Relaxed structures: C7NH3S

In C7NH3S, a fraction x of the S atoms was replaced by Se. Every composition used one cell of 24 atoms with 2 of these sites, and the atoms and the lattice relaxed.

C7NH3S (P1), relaxed in r2SCAN+D3(BJ) (our DFT code) (doubtful: two programs disagree under rVV10):
24
Lattice="3.6218 1.0609 -0.2439 1.8191 6.5353 -0.0856 -0.854 -0.0883 12.1824" pbc="T T T"
C 5.224 7.064 0.49
N 3.546 1.692 1.15
S 1.342 4.654 1.832
C 3.462 1.586 2.511
H 3.784 3.635 3.059
C 1.44 5.748 3.162
C 3.591 2.637 3.425
C 1.334 5.48 4.517
C 3.48 2.377 4.773
H 1.157 4.483 4.898
C 3.246 1.072 5.254
H 3.584 3.196 5.477
C 1.296 6.294 6.835
N 1.117 5.118 7.371
S 3.129 2.16 7.814
C 1.011 5.205 8.732
C 2.912 1.041 9.108
H 0.748 3.131 9.213
C 0.823 4.133 9.61
C 2.822 1.29 10.467
H 2.9 2.288 10.878
C 0.74 4.373 10.964
C 0.832 5.679 11.486
H 0.606 3.537 11.64

C7NH3S (P1), relaxed in rVV10 (our DFT code) (doubtful: two programs disagree under rVV10):
24
Lattice="3.6244 1.0347 -0.2596 1.7936 6.4672 -0.0848 -0.9078 -0.0666 12.2647" pbc="T T T"
C 5.2 6.978 0.478
N 3.542 1.682 1.143
S 1.31 4.578 1.845
C 3.451 1.573 2.514
H 3.767 3.635 3.064
C 1.399 5.685 3.184
C 3.575 2.631 3.433
C 1.289 5.417 4.547
C 3.456 2.372 4.79
H 1.114 4.413 4.93
C 3.221 1.059 5.274
H 3.555 3.198 5.498
C 1.237 6.239 6.879
N 1.061 5.056 7.424
S 3.082 2.168 7.846
C 0.95 5.152 8.796
C 2.871 1.04 9.153
H 0.702 3.066 9.286
C 0.766 4.076 9.682
C 2.778 1.293 10.52
H 2.848 2.299 10.93
C 0.677 4.321 11.044
C 0.76 5.637 11.565
H 0.549 3.478 11.727

C7NH3S (P1), relaxed in vdW-DF3-opt2 (Quantum ESPRESSO) (doubtful: this method may have relaxed the cell to another structure than the given one):
24
Lattice="3.5512 1.0446 -0.2396 1.7762 6.4613 -0.0796 -0.8208 -0.0789 12.2492" pbc="T T T"
C 5.113 6.988 0.502
N 3.479 1.698 1.16
S 1.308 4.581 1.842
C 3.403 1.585 2.529
H 3.731 3.647 3.085
C 1.41 5.679 3.18
C 3.537 2.638 3.452
C 1.311 5.404 4.543
C 3.431 2.372 4.808
H 1.136 4.396 4.927
C -0.354 0.013 5.526
H 3.538 3.197 5.522
C 1.277 6.219 6.874
N 1.092 5.037 7.418
S 3.085 2.157 7.851
C 0.989 5.134 8.787
C 2.87 1.037 9.156
H 0.718 3.048 9.28
C 0.797 4.061 9.676
C 2.787 1.295 10.523
H 2.872 2.303 10.935
C 0.719 4.309 11.037
C 0.819 5.625 11.554
H 0.584 3.467 11.726

C14N2H6SeS (P1), relaxed in vdW-DF3-opt2 (Quantum ESPRESSO):
24
Lattice="3.5989 1.0534 -0.2951 1.7917 6.5745 0.0151 -1.0835 0.1751 12.3069" pbc="T T T"
C 5.138 7.083 0.55
N 3.493 1.689 1.095
S 1.248 4.695 1.971
C 3.394 1.604 2.462
H 3.758 3.673 2.963
C 1.344 5.819 3.293
C 3.535 2.68 3.355
C 3.4 2.452 4.713
C 1.215 5.583 4.663
H 1.011 4.59 5.07
H 3.521 3.294 5.404
C -0.468 0.104 5.523
C 1.141 6.493 6.973
N 0.951 5.355 7.584
Se 2.922 2.52 7.801
C 0.813 5.482 8.95
C 2.688 1.278 9.182
H 0.576 3.39 9.434
C 0.622 4.404 9.836
C 2.569 1.522 10.545
H 2.627 2.528 10.966
C 0.504 4.637 11.198
C 0.567 5.951 11.721
H 0.373 3.787 11.877

C7NH3Se (P1), relaxed in rVV10 (our DFT code) (doubtful: two programs disagree under rVV10):
24
Lattice="3.7235 1.076 -0.3796 1.8525 6.6938 -0.1248 -1.3405 -0.0334 12.3963" pbc="T T T"
C 5.284 7.178 0.309
N 3.555 1.618 1.069
Se 1.219 4.563 1.827
C 3.436 1.507 2.438
H 3.8 3.575 2.927
C 1.313 5.828 3.234
C 3.57 2.59 3.327
C 1.17 5.618 4.603
C 3.42 2.388 4.69
H 0.961 4.633 5.02
H 3.536 3.238 5.365
C -0.583 0.027 5.598
C 1.065 6.534 6.905
N 0.893 5.388 7.504
Se 2.84 2.467 7.819
C 0.715 5.492 8.869
C 2.604 1.18 9.189
H 0.511 3.388 9.292
C 0.525 4.388 9.72
C 2.44 1.383 10.556
H 2.461 2.378 11
C 0.36 4.584 11.082
C 0.375 5.882 11.647
H 0.228 3.713 11.728
